Relaxed structures: FeNi5Pt

In FeNi5Pt, every Pt atom was replaced by Co, Cu or Pd. Each began in the structure of FeNi5Pt, and the atoms and the lattice relaxed within its symmetry.

FeCoNi5 (Imm2), held on the lattice of FeNi5Pt, spin-polarized, relaxed in PBEsol (VASP):
{"group": "Imm2", "cell": {"a": 2.557, "b": 3.492, "c": 17.714}, "sites": [["Co", "2a", 0, 0, 0.4262], ["Fe", "2a", 0, 0, 0.0005], ["Ni", "2a", 0, 0, 0.1436], ["Ni", "2a", 0, 0, 0.2859], ["Ni", "2a", 0, 0, 0.572], ["Ni", "2a", 0, 0, 0.7142], ["Ni", "2a", 0, 0, 0.8575]]}
